Relaxed structures: TiSn2S3Se3

In TiSn2S3Se3, every Ti atom was replaced by Ge, Zr, Mo or Hf. Each began in the structure of TiSn2S3Se3, and the atoms and the lattice relaxed within its symmetry.

TiSn2S3Se3 (P3m1), relaxed in rev-vdW-DF2 (VASP):
{"group": "P3m1", "cell": {"a": 3.669, "c": 17.891}, "sites": [["S", "1b", "1/3", "2/3", 0.0846], ["S", "1b", "1/3", "2/3", 0.7558], ["S", "1c", "2/3", "1/3", 0.9179], ["Se", "1b", "1/3", "2/3", 0.4129], ["Se", "1c", "2/3", "1/3", 0.2465], ["Se", "1c", "2/3", "1/3", 0.5796], ["Sn", "1a", 0, 0, 0.0011], ["Sn", "1a", 0, 0, 0.6721], ["Ti", "1a", 0, 0, 0.3295]]}

GeSn2S3Se3 (P3m1), relaxed in rev-vdW-DF2 (VASP):
{"group": "P3m1", "cell": {"a": 3.697, "c": 17.92}, "sites": [["Ge", "1a", 0, 0, 0.3296], ["S", "1b", "1/3", "2/3", 0.0826], ["S", "1b", "1/3", "2/3", 0.7565], ["S", "1c", "2/3", "1/3", 0.9172], ["Se", "1b", "1/3", "2/3", 0.4136], ["Se", "1c", "2/3", "1/3", 0.246], ["Se", "1c", "2/3", "1/3", 0.5814], ["Sn", "1a", 0, 0, 0.6734], ["Sn", "1a", 0, 0, 0.9997]]}

ZrSn2S3Se3 (P3m1), relaxed in rev-vdW-DF2 (VASP):
{"group": "P3m1", "cell": {"a": 3.744, "c": 17.921}, "sites": [["S", "1b", "1/3", "2/3", 0.0792], ["S", "1b", "1/3", "2/3", 0.7583], ["S", "1c", "2/3", "1/3", 0.9158], ["Se", "1b", "1/3", "2/3", 0.419], ["Se", "1c", "2/3", "1/3", 0.2399], ["Se", "1c", "2/3", "1/3", 0.5851], ["Sn", "1a", 0, 0, 0.6761], ["Sn", "1a", 0, 0, 0.9974], ["Zr", "1a", 0, 0, 0.3293]]}

HfSn2S3Se3 (P3m1), relaxed in rev-vdW-DF2 (VASP):
{"group": "P3m1", "cell": {"a": 3.733, "c": 17.991}, "sites": [["Hf", "1a", 0, 0, 0.3295], ["S", "1b", "1/3", "2/3", 0.079], ["S", "1b", "1/3", "2/3", 0.7581], ["S", "1c", "2/3", "1/3", 0.9156], ["Se", "1b", "1/3", "2/3", 0.4176], ["Se", "1c", "2/3", "1/3", 0.2417], ["Se", "1c", "2/3", "1/3", 0.5853], ["Sn", "1a", 0, 0, 0.676], ["Sn", "1a", 0, 0, 0.9972]]}

ZrSn2S3Se3 (P3m1), held on the lattice of TiSn2S3Se3, relaxed in rev-vdW-DF2 (VASP):
{"group": "P3m1", "cell": {"a": 3.67, "c": 17.887}, "sites": [["S", "1b", "1/3", "2/3", 0.081], ["S", "1b", "1/3", "2/3", 0.7591], ["S", "1c", "2/3", "1/3", 0.9147], ["Se", "1b", "1/3", "2/3", 0.4211], ["Se", "1c", "2/3", "1/3", 0.2381], ["Se", "1c", "2/3", "1/3", 0.5832], ["Sn", "1a", 0, 0, 0.6756], ["Sn", "1a", 0, 0, 0.9977], ["Zr", "1a", 0, 0, 0.3295]]}
